Relaxed structures: Li2HfMoO4

In Li2HfMoO4, every Hf atom was replaced by Ti or Zr. Each began in the structure of Li2HfMoO4, and the atoms and the lattice relaxed within its symmetry.

Li2TiMoO4 (P-6m2), held on the lattice of Li2HfMoO4, spin-polarized, relaxed in PBEsol (VASP):
{"group": "P-6m2", "cell": {"a": 2.913, "c": 10.472}, "sites": [["Li", "2i", "2/3", "1/3", 0.2253], ["Mo", "1b", 0, 0, 0.5], ["O", "2g", 0, 0, 0.1194], ["O", "2h", "1/3", "2/3", 0.3784], ["Ti", "1c", "1/3", "2/3", 0]]}
